Relaxed structures: In2Ga2AlAs5

In In2Ga2AlAs5, every As atom was replaced by N or Sb. Each began in the structure of In2Ga2AlAs5, and the atoms and the lattice relaxed within its symmetry.

In2Ga2AlAs5 (R3m), relaxed in rev-vdW-DF2 (VASP):
{"group": "R3m", "cell": {"a": 4.165, "c": 51.103}, "sites": [["Al", "3a", 0, 0, 0.0013], ["As", "3a", 0, 0, 0.0498], ["As", "3a", 0, 0, 0.2483], ["As", "3a", 0, 0, 0.4467], ["As", "3a", 0, 0, 0.6533], ["As", "3a", 0, 0, 0.8515], ["Ga", "3a", 0, 0, 0.2], ["Ga", "3a", 0, 0, 0.3984], ["In", "3a", 0, 0, 0.6012], ["In", "3a", 0, 0, 0.7995]]}

In2Ga2AlAs5 (R3m), relaxed in r2SCAN+SOC (our DFT code):
{"group": "R3m", "cell": {"a": 4.133, "c": 50.745}, "sites": [["Al", "3a", 0, 0, 0.0014], ["As", "3a", 0, 0, 0.0499], ["As", "3a", 0, 0, 0.2483], ["As", "3a", 0, 0, 0.4467], ["As", "3a", 0, 0, 0.6532], ["As", "3a", 0, 0, 0.8515], ["Ga", "3a", 0, 0, 0.2], ["Ga", "3a", 0, 0, 0.3985], ["In", "3a", 0, 0, 0.6011], ["In", "3a", 0, 0, 0.7995]]}

In2Ga2AlAs5 (R3m), relaxed in HSE06 (our DFT code):
{"group": "R3m", "cell": {"a": 4.138, "c": 50.812}, "sites": [["Al", "3a", 0, 0, 0.0014], ["As", "3a", 0, 0, 0.0499], ["As", "3a", 0, 0, 0.2484], ["As", "3a", 0, 0, 0.4468], ["As", "3a", 0, 0, 0.6531], ["As", "3a", 0, 0, 0.8515], ["Ga", "3a", 0, 0, 0.2001], ["Ga", "3a", 0, 0, 0.3985], ["In", "3a", 0, 0, 0.6011], ["In", "3a", 0, 0, 0.7995]]}

In2Ga2AlAs5 (R3m), relaxed in CAM-B3LYP+SOC (our DFT code):
{"group": "R3m", "cell": {"a": 4.128, "c": 50.761}, "sites": [["Al", "3a", 0, 0, 0.9986], ["As", "3a", 0, 0, 0.1486], ["As", "3a", 0, 0, 0.3471], ["As", "3a", 0, 0, 0.5531], ["As", "3a", 0, 0, 0.7516], ["As", "3a", 0, 0, 0.9502], ["Ga", "3a", 0, 0, 0.6013], ["Ga", "3a", 0, 0, 0.7999], ["In", "3a", 0, 0, 0.2005], ["In", "3a", 0, 0, 0.399]]}

In2Ga2AlN5 (R3m), relaxed in r2SCAN (our DFT code):
{"group": "R3m", "cell": {"a": 3.297, "c": 40.829}, "sites": [["Al", "3a", 0, 0, 0.0026], ["Ga", "3a", 0, 0, 0.2005], ["Ga", "3a", 0, 0, 0.3974], ["In", "3a", 0, 0, 0.6022], ["In", "3a", 0, 0, 0.799], ["N", "3a", 0, 0, 0.0486], ["N", "3a", 0, 0, 0.2475], ["N", "3a", 0, 0, 0.4443], ["N", "3a", 0, 0, 0.6557], ["N", "3a", 0, 0, 0.8521]]}

In2Ga2AlN5 (R3m), relaxed in rev-vdW-DF2 (VASP):
{"group": "R3m", "cell": {"a": 3.315, "c": 41.034}, "sites": [["Al", "3a", 0, 0, 0.9975], ["Ga", "3a", 0, 0, 0.6026], ["Ga", "3a", 0, 0, 0.7995], ["In", "3a", 0, 0, 0.201], ["In", "3a", 0, 0, 0.3977], ["N", "3a", 0, 0, 0.1479], ["N", "3a", 0, 0, 0.3442], ["N", "3a", 0, 0, 0.5556], ["N", "3a", 0, 0, 0.7525], ["N", "3a", 0, 0, 0.9515]]}

In2Ga2AlN5 (R3m), relaxed in HSE06 (our DFT code):
{"group": "R3m", "cell": {"a": 3.295, "c": 40.719}, "sites": [["Al", "3a", 0, 0, 0.9974], ["Ga", "3a", 0, 0, 0.6026], ["Ga", "3a", 0, 0, 0.7995], ["In", "3a", 0, 0, 0.2011], ["In", "3a", 0, 0, 0.3979], ["N", "3a", 0, 0, 0.148], ["N", "3a", 0, 0, 0.3445], ["N", "3a", 0, 0, 0.5554], ["N", "3a", 0, 0, 0.7523], ["N", "3a", 0, 0, 0.9513]]}

In2Ga2AlN5 (R3m), relaxed in CAM-B3LYP+SOC (our DFT code):
{"group": "R3m", "cell": {"a": 3.293, "c": 40.671}, "sites": [["Al", "3a", 0, 0, 0.9974], ["Ga", "3a", 0, 0, 0.6025], ["Ga", "3a", 0, 0, 0.7995], ["In", "3a", 0, 0, 0.2011], ["In", "3a", 0, 0, 0.398], ["N", "3a", 0, 0, 0.148], ["N", "3a", 0, 0, 0.3446], ["N", "3a", 0, 0, 0.5554], ["N", "3a", 0, 0, 0.7523], ["N", "3a", 0, 0, 0.9514]]}

In2Ga2AlN5 (R3m), relaxed in LDA (CP2K):
{"group": "R3m", "cell": {"a": 3.278, "c": 40.565}, "sites": [["Al", "3a", 0, 0, 0.9975], ["Ga", "3a", 0, 0, 0.6027], ["Ga", "3a", 0, 0, 0.7996], ["In", "3a", 0, 0, 0.201], ["In", "3a", 0, 0, 0.3976], ["N", "3a", 0, 0, 0.1479], ["N", "3a", 0, 0, 0.3442], ["N", "3a", 0, 0, 0.5557], ["N", "3a", 0, 0, 0.7524], ["N", "3a", 0, 0, 0.9515]]}

In2Ga2AlSb5 (R3m), relaxed in rev-vdW-DF2 (VASP):
{"group": "R3m", "cell": {"a": 4.492, "c": 54.976}, "sites": [["Al", "3a", 0, 0, 0.9988], ["Ga", "3a", 0, 0, 0.6014], ["Ga", "3a", 0, 0, 0.8002], ["In", "3a", 0, 0, 0.2003], ["In", "3a", 0, 0, 0.3991], ["Sb", "3a", 0, 0, 0.1486], ["Sb", "3a", 0, 0, 0.3473], ["Sb", "3a", 0, 0, 0.5528], ["Sb", "3a", 0, 0, 0.7516], ["Sb", "3a", 0, 0, 0.9499]]}

In2Ga2AlSb5 (R3m), relaxed in r2SCAN+SOC (our DFT code):
{"group": "R3m", "cell": {"a": 4.465, "c": 54.716}, "sites": [["Al", "3a", 0, 0, 0.9988], ["Ga", "3a", 0, 0, 0.6013], ["Ga", "3a", 0, 0, 0.8001], ["In", "3a", 0, 0, 0.2004], ["In", "3a", 0, 0, 0.3992], ["Sb", "3a", 0, 0, 0.1486], ["Sb", "3a", 0, 0, 0.3474], ["Sb", "3a", 0, 0, 0.5528], ["Sb", "3a", 0, 0, 0.7516], ["Sb", "3a", 0, 0, 0.9499]]}

In2Ga2AlSb5 (R3m), relaxed in HSE06 (our DFT code):
{"group": "R3m", "cell": {"a": 4.459, "c": 54.745}, "sites": [["Al", "3a", 0, 0, 0.0012], ["Ga", "3a", 0, 0, 0.2], ["Ga", "3a", 0, 0, 0.3988], ["In", "3a", 0, 0, 0.6008], ["In", "3a", 0, 0, 0.7996], ["Sb", "3a", 0, 0, 0.0501], ["Sb", "3a", 0, 0, 0.2485], ["Sb", "3a", 0, 0, 0.4473], ["Sb", "3a", 0, 0, 0.6525], ["Sb", "3a", 0, 0, 0.8513]]}

In2Ga2AlSb5 (R3m), relaxed in CAM-B3LYP+SOC (our DFT code):
{"group": "R3m", "cell": {"a": 4.447, "c": 54.693}, "sites": [["Al", "3a", 0, 0, 0.9988], ["Ga", "3a", 0, 0, 0.601], ["Ga", "3a", 0, 0, 0.8], ["In", "3a", 0, 0, 0.2004], ["In", "3a", 0, 0, 0.3993], ["Sb", "3a", 0, 0, 0.1488], ["Sb", "3a", 0, 0, 0.3477], ["Sb", "3a", 0, 0, 0.5526], ["Sb", "3a", 0, 0, 0.7515], ["Sb", "3a", 0, 0, 0.9499]]}
